Relaxed structures: Ti3Cu2Al2

Biaxial strain was applied to Ti3Cu2Al2 in the (001) plane. Positive strain is tensile. The atoms and the rest of the lattice relaxed, so that the only stress is the imposed one.

Ti3Cu2Al2 (I4mm), relaxed in PBEsol (VASP):
{"group": "I4mm", "cell": {"a": 2.839, "c": 25.23}, "sites": [["Al", "2a", 0, 0, 0.1324], ["Al", "2a", 0, 0, 0.4255], ["Cu", "2a", 0, 0, 0.5718], ["Cu", "2a", 0, 0, 0.8639], ["Ti", "2a", 0, 0, 0.0016], ["Ti", "2a", 0, 0, 0.2921], ["Ti", "2a", 0, 0, 0.7128]]}

Ti3Cu2Al2 (I4mm), -1.5% biaxial strain in the (001) plane, relaxed in r2SCAN (VASP):
{"group": "I4mm", "cell": {"a": 2.822, "c": 25.653}, "sites": [["Al", "2a", 0, 0, 0.132], ["Al", "2a", 0, 0, 0.4255], ["Cu", "2a", 0, 0, 0.5721], ["Cu", "2a", 0, 0, 0.8646], ["Ti", "2a", 0, 0, 0.0013], ["Ti", "2a", 0, 0, 0.2924], ["Ti", "2a", 0, 0, 0.7122]]}

Ti3Cu2Al2 (I4mm), -1.5% biaxial strain in the (001) plane, relaxed in PBEsol (VASP):
{"group": "I4mm", "cell": {"a": 2.797, "c": 25.695}, "sites": [["Al", "2a", 0, 0, 0.1328], ["Al", "2a", 0, 0, 0.4257], ["Cu", "2a", 0, 0, 0.5717], ["Cu", "2a", 0, 0, 0.8638], ["Ti", "2a", 0, 0, 0.0014], ["Ti", "2a", 0, 0, 0.2921], ["Ti", "2a", 0, 0, 0.7126]]}

Ti3Cu2Al2 (I4mm), -3% biaxial strain in the (001) plane, relaxed in r2SCAN (VASP):
{"group": "I4mm", "cell": {"a": 2.779, "c": 26.124}, "sites": [["Al", "2a", 0, 0, 0.1325], ["Al", "2a", 0, 0, 0.4257], ["Cu", "2a", 0, 0, 0.572], ["Cu", "2a", 0, 0, 0.8644], ["Ti", "2a", 0, 0, 0.0011], ["Ti", "2a", 0, 0, 0.2923], ["Ti", "2a", 0, 0, 0.7121]]}

Ti3Cu2Al2 (I4mm), -3% biaxial strain in the (001) plane, relaxed in PBEsol (VASP):
{"group": "I4mm", "cell": {"a": 2.754, "c": 26.17}, "sites": [["Al", "2a", 0, 0, 0.1333], ["Al", "2a", 0, 0, 0.4257], ["Cu", "2a", 0, 0, 0.5716], ["Cu", "2a", 0, 0, 0.8637], ["Ti", "2a", 0, 0, 0.0011], ["Ti", "2a", 0, 0, 0.2919], ["Ti", "2a", 0, 0, 0.7126]]}

Ti3Cu2Al2 (I4mm), -4.5% biaxial strain in the (001) plane, relaxed in r2SCAN (VASP):
{"group": "I4mm", "cell": {"a": 2.736, "c": 26.604}, "sites": [["Al", "2a", 0, 0, 0.1331], ["Al", "2a", 0, 0, 0.4257], ["Cu", "2a", 0, 0, 0.5719], ["Cu", "2a", 0, 0, 0.8642], ["Ti", "2a", 0, 0, 0.0008], ["Ti", "2a", 0, 0, 0.2921], ["Ti", "2a", 0, 0, 0.7122]]}

Ti3Cu2Al2 (I4mm), -4.5% biaxial strain in the (001) plane, relaxed in PBEsol (VASP):
{"group": "I4mm", "cell": {"a": 2.712, "c": 26.643}, "sites": [["Al", "2a", 0, 0, 0.1338], ["Al", "2a", 0, 0, 0.4258], ["Cu", "2a", 0, 0, 0.5716], ["Cu", "2a", 0, 0, 0.8634], ["Ti", "2a", 0, 0, 0.0009], ["Ti", "2a", 0, 0, 0.2916], ["Ti", "2a", 0, 0, 0.7127]]}

Ti3Cu2Al2 (I4mm), -4.5% biaxial strain in the (001) plane, other dimensions held, relaxed in r2SCAN (VASP):
{"group": "I4mm", "cell": {"a": 2.736, "c": 25.213}, "sites": [["Al", "2a", 0, 0, 0.1325], ["Al", "2a", 0, 0, 0.4255], ["Cu", "2a", 0, 0, 0.5723], ["Cu", "2a", 0, 0, 0.8647], ["Ti", "2a", 0, 0, 0.001], ["Ti", "2a", 0, 0, 0.2924], ["Ti", "2a", 0, 0, 0.7116]]}

Ti3Cu2Al2 (I4mm), -4.5% biaxial strain in the (001) plane, other dimensions held, relaxed in PBEsol (VASP):
{"group": "I4mm", "cell": {"a": 2.712, "c": 25.231}, "sites": [["Al", "2a", 0, 0, 0.1333], ["Al", "2a", 0, 0, 0.4257], ["Cu", "2a", 0, 0, 0.5719], ["Cu", "2a", 0, 0, 0.864], ["Ti", "2a", 0, 0, 0.0011], ["Ti", "2a", 0, 0, 0.292], ["Ti", "2a", 0, 0, 0.7121]]}
